Relaxed structures: Ti4Co7Ge6

A uniaxial stress strained Ti4Co7Ge6 along [111]. Positive strain is tensile. Indices refer to the conventional cell of the ordered crystal (Im-3m). The atoms and the rest of the lattice relaxed, so that the only stress is the imposed one.

Ti4Co7Ge6 (Im-3m), -1% uniaxial strain along [111], relaxed in PBEsol (Quantum ESPRESSO):
{"group": "R-3m", "cell": {"a": 10.715, "c": 6.48}, "sites": [["Co", "3a", 0, 0, 0], ["Co", "18g", 0, 0.2502, 0.5], ["Ge", "18h", 0.1042, 0.2084, 0.208], ["Ti", "3b", 0, 0, 0.5], ["Ti", "9d", 0, 0.5, 0.5]]}

Ti4Co7Ge6 (Im-3m), +1% uniaxial strain along [111], relaxed in PBEsol (Quantum ESPRESSO):
{"group": "R-3m", "cell": {"a": 10.663, "c": 6.611}, "sites": [["Co", "3a", 0, 0, 0], ["Co", "18g", 0, 0.2498, 0.5], ["Ge", "18h", 0.1042, 0.2083, 0.2088], ["Ti", "3b", 0, 0, 0.5], ["Ti", "9d", 0, 0.5, 0.5]]}

Ti4Co7Ge6 (Im-3m), +2% uniaxial strain along [111], relaxed in PBEsol (Quantum ESPRESSO):
{"group": "R-3m", "cell": {"a": 10.639, "c": 6.676}, "sites": [["Co", "3a", 0, 0, 0], ["Co", "18g", 0, 0.2497, 0.5], ["Ge", "18h", 0.1041, 0.2082, 0.2092], ["Ti", "3b", 0, 0, 0.5], ["Ti", "9d", 0, 0.5, 0.5]]}

Ti4Co7Ge6 (Im-3m), +2% uniaxial strain along [111], other dimensions held, relaxed in PBEsol (Quantum ESPRESSO):
{"group": "R-3m", "cell": {"a": 10.688, "c": 6.676}, "sites": [["Co", "3a", 0, 0, 0], ["Co", "18g", 0, 0.2498, 0.5], ["Ge", "18h", 0.1043, 0.2085, 0.2093], ["Ti", "3b", 0, 0, 0.5], ["Ti", "9d", 0, 0.5, 0.5]]}
